Relaxed structures: SrO

Shear strain was applied to SrO between [001] and [110]. The strain is the decrease of the right angle between them, in hundredths of a radian. Only the atoms relaxed in the strained cells.

SrO (Fm-3m), relaxed in WC (Quantum ESPRESSO):
{"group": "Fm-3m", "cell": {"a": 5.12}, "sites": [["O", "4b", 0, 0, 0.5], ["Sr", "4a", 0, 0, 0]]}

SrO (Fm-3m), +1.2% shear strain between [001] and [110], relaxed in r2SCAN (VASP):
{"group": "C2/m", "cell": {"a": 6.296, "b": 3.655, "c": 3.655, "beta": 124.81}, "sites": [["O", "2d", 0, 0.5, 0.5], ["Sr", "2a", 0, 0, 0]]}

SrO (Fm-3m), +1.2% shear strain between [001] and [110], relaxed in PBEsol (VASP):
{"group": "C2/m", "cell": {"a": 6.252, "b": 3.63, "c": 3.63, "beta": 124.81}, "sites": [["O", "2d", 0, 0.5, 0.5], ["Sr", "2a", 0, 0, 0]]}

SrO (Fm-3m), +1.2% shear strain between [001] and [110], relaxed in N12 (VASP):
{"group": "C2/m", "cell": {"a": 6.243, "b": 3.625, "c": 3.625, "beta": 124.81}, "sites": [["O", "2d", 0, 0.5, 0.5], ["Sr", "2a", 0, 0, 0]]}

SrO (Fm-3m), +1.2% shear strain between [001] and [110], relaxed in WC (Quantum ESPRESSO):
{"group": "C2/m", "cell": {"a": 6.236, "b": 3.621, "c": 3.621, "beta": 124.81}, "sites": [["O", "2d", 0, 0.5, 0.5], ["Sr", "2a", 0, 0, 0]]}

SrO (Fm-3m), +1.2% shear strain between [001] and [110], relaxed in sX-LDA (VASP):
{"group": "C2/m", "cell": {"a": 6.162, "b": 3.578, "c": 3.578, "beta": 124.81}, "sites": [["O", "2d", 0, 0.5, 0.5], ["Sr", "2a", 0, 0, 0]]}

SrO (Fm-3m), +2.4% shear strain between [001] and [110], relaxed in r2SCAN (VASP):
{"group": "C2/m", "cell": {"a": 6.26, "b": 3.655, "c": 3.656, "beta": 124.35}, "sites": [["O", "2d", 0, 0.5, 0.5], ["Sr", "2a", 0, 0, 0]]}

SrO (Fm-3m), +2.4% shear strain between [001] and [110], relaxed in PBEsol (VASP):
{"group": "C2/m", "cell": {"a": 6.217, "b": 3.63, "c": 3.631, "beta": 124.35}, "sites": [["O", "2d", 0, 0.5, 0.5], ["Sr", "2a", 0, 0, 0]]}

SrO (Fm-3m), +2.4% shear strain between [001] and [110], relaxed in N12 (VASP):
{"group": "C2/m", "cell": {"a": 6.208, "b": 3.625, "c": 3.625, "beta": 124.35}, "sites": [["O", "2d", 0, 0.5, 0.5], ["Sr", "2a", 0, 0, 0]]}

SrO (Fm-3m), +2.4% shear strain between [001] and [110], relaxed in WC (Quantum ESPRESSO):
{"group": "C2/m", "cell": {"a": 6.2, "b": 3.621, "c": 3.621, "beta": 124.35}, "sites": [["O", "2d", 0, 0.5, 0.5], ["Sr", "2a", 0, 0, 0]]}

SrO (Fm-3m), +2.4% shear strain between [001] and [110], relaxed in sX-LDA (VASP):
{"group": "C2/m", "cell": {"a": 6.127, "b": 3.578, "c": 3.578, "beta": 124.35}, "sites": [["O", "2d", 0, 0.5, 0.5], ["Sr", "2a", 0, 0, 0]]}

SrO (Fm-3m), +3.6% shear strain between [001] and [110], relaxed in r2SCAN (VASP):
{"group": "C2/m", "cell": {"a": 6.224, "b": 3.655, "c": 3.656, "beta": 123.88}, "sites": [["O", "2d", 0, 0.5, 0.5], ["Sr", "2a", 0, 0, 0]]}

SrO (Fm-3m), +3.6% shear strain between [001] and [110], relaxed in PBEsol (VASP):
{"group": "C2/m", "cell": {"a": 6.181, "b": 3.63, "c": 3.631, "beta": 123.88}, "sites": [["O", "2d", 0, 0.5, 0.5], ["Sr", "2a", 0, 0, 0]]}

SrO (Fm-3m), +3.6% shear strain between [001] and [110], relaxed in N12 (VASP):
{"group": "C2/m", "cell": {"a": 6.172, "b": 3.625, "c": 3.626, "beta": 123.88}, "sites": [["O", "2d", 0, 0.5, 0.5], ["Sr", "2a", 0, 0, 0]]}

SrO (Fm-3m), +3.6% shear strain between [001] and [110], relaxed in WC (Quantum ESPRESSO):
{"group": "C2/m", "cell": {"a": 6.165, "b": 3.621, "c": 3.621, "beta": 123.88}, "sites": [["O", "2d", 0, 0.5, 0.5], ["Sr", "2a", 0, 0, 0]]}

SrO (Fm-3m), +3.6% shear strain between [001] and [110], relaxed in sX-LDA (VASP):
{"group": "C2/m", "cell": {"a": 6.092, "b": 3.578, "c": 3.578, "beta": 123.88}, "sites": [["O", "2d", 0, 0.5, 0.5], ["Sr", "2a", 0, 0, 0]]}
